Relaxed structures: HfSnSi2O8

In HfSnSi2O8, one O atom in 16 (site 4 of 4) was replaced by N or Cl. All runs used one cell of 24 atoms, in which the atoms and the lattice relaxed.

HfSnSi2O8 (Cmm2), relaxed in PBE (VASP):
{"group": "Cmm2", "cell": {"a": 6.383, "b": 6.434, "c": 5.989}, "sites": [["Hf", "2a", 0, 0, 0.4894], ["O", "4d", 0.1802, 0, 0.7814], ["O", "4d", 0.2027, 0, 0.2251], ["O", "4e", 0, 0.2969, 0.0269], ["O", "4e", 0, 0.3185, 0.4674], ["Si", "2a", 0, 0, 0.0116], ["Si", "2b", 0, 0.5, 0.238], ["Sn", "2b", 0, 0.5, 0.7595]]}

N substituting for O (site 4 of 4) in HfSnSi2O8 (Cmm2), 1 in 16, spin-polarized, relaxed in PBE (VASP):
24
Lattice="6.3818 0 0.0147 0 -6.4297 0 -3.2047 3.2148 -6.0232" pbc="T T T"
O 1.982 -3.215 -4.764
O -2.101 -3.215 -4.662
O -1.135 0 -4.667
O 1.165 0 -4.697
Sn -0.082 -3.215 -4.571
Sn 3.215 0 -4.564
Hf 2.939 -3.215 -2.954
Hf 0.084 0 -2.937
O 0.122 -4.38 -2.827
O 0.122 -2.05 -2.827
O 3.163 -1.174 -2.796
O 3.163 1.174 -2.796
Si -0.023 -3.215 -1.432
N 4.489 -3.215 -1.425
Si 3.234 0 -1.427
O 5.089 0 -1.396
O 1.862 -3.215 -1.255
O 1.297 0 -1.304
O 3.21 -5.123 -0.161
O -0.02 -4.534 -0.155
O -0.02 -1.895 -0.155
O 3.21 -1.306 -0.161
Si 3.206 -3.215 -0.055
Si -0.003 0 -0.067

Cl substituting for O (site 4 of 4) in HfSnSi2O8 (Cmm2), 1 in 16, spin-polarized, relaxed in PBE (VASP):
24
Lattice="6.8677 0 0.1342 0 -6.3374 0 -3.5591 3.1687 -6.1483" pbc="T T T"
Si -0.235 0 -6.01
O 1.903 -3.169 -4.922
O -2.635 -3.169 -4.762
O 1.073 0 -4.846
Sn -0.327 -3.169 -4.614
O -1.333 0 -4.612
Sn 3.367 0 -4.507
Hf 2.742 -3.169 -3.125
Hf 0.107 0 -2.951
O 3.197 -1.16 -2.77
O 3.197 1.16 -2.77
O 0.563 -4.328 -2.719
O 0.563 -2.01 -2.719
Cl 4.906 -3.169 -1.642
Si 0.42 -3.169 -1.365
Si 3.033 0 -1.381
O 5.72 0 -1.32
O 1.344 0 -1.237
O 2.132 -3.169 -1.122
O 3.369 -5.066 -0.162
O 3.369 -1.272 -0.162
O 0.06 -4.41 -0.135
O 0.06 -1.928 -0.135
Si 6.793 0 0.049
